Crystal record: Na2Pb6BiSbO12 (R-3)

This crystal was derived from NaSr3BiO6 (R-3c) by replacing 50% of the Bi by Sb in an ordered pattern, then replacing Sr by Pb.

How was it computed?
We optimised the atoms and lattice with plane-wave PBE in Quantum ESPRESSO, keeping the symmetry. We then ran the hybrid HSE06 (VASP) on the result. For comparison we relaxed it with the machine-learned potential SevenNet-l3i5.

Computing times, on virtual CPUs of a shared server
Method | k-points | One run
PBE (Quantum ESPRESSO) | 3×3×3 | 4 min on 4 CPUs
rSCAN (VASP) | 3×3×3 | not given
HSE06 (VASP) | 2×2×2 | not given
SevenNet-l3i5 | n/a | 1.3 s on 1 CPU
One run is the wall time to compute the 22-atom cell from scratch, at fixed geometry with those k-points, plus any analysis of its bands, orbitals and charges, which differs between methods.

The HSE06 k-mesh misses a band edge, which was reached by a step of 0.09 eV along the PBE bands. Spin-orbit coupling is left out of the properties listed below, though the crystal holds Bi and Pb. In PBE, the conduction edge lies off the points of symmetry and was only roughly located, which at times puts the electron mass 10% or more off. In PBE, the valence edge lies off the points of symmetry and was only roughly located, which at times puts the hole mass 10% or more off.

Where are the atoms?
data_Na2Pb6BiSbO12
_symmetry_space_group_name_H-M 'R-3'
_symmetry_Int_Tables_number 148
_cell_length_a 10.257
_cell_length_b 10.257
_cell_length_c 11.774
_cell_angle_alpha 90
_cell_angle_beta 90
_cell_angle_gamma 120
loop_
_atom_site_label
_atom_site_fract_x
_atom_site_fract_y
_atom_site_fract_z
O1 0.1596 0.1802 0.3917
O2 0.184 0.1326 0.099
Na1 0 0 0.2487
Pb1 0.3324 0.0035 0.0797
Sb1 0 0 0
Bi1 0 0 0.5

What is known of its stability?
At 0 K, SevenNet-l3i5 finds no imaginary vibration at the zone centre.

What does the calculation predict?
Property | Method and value
Band gap (eV) | PBE gives 1.12, HSE06 gives 2.07
Formation energy (eV/atom) | PBE gives −1.152, SevenNet-l3i5 gives −1.186
Volume per atom (Å³) | PBE gives 16.25, SevenNet-l3i5 gives 16.23
Bulk modulus (GPa) | SevenNet-l3i5 gives 67
Harmonic-mean electron mass (m_e) | PBE gives 2.491
Harmonic-mean hole mass (m_e) | PBE gives 1.15

In PBE the gap is indirect; the valence edge is mainly O p.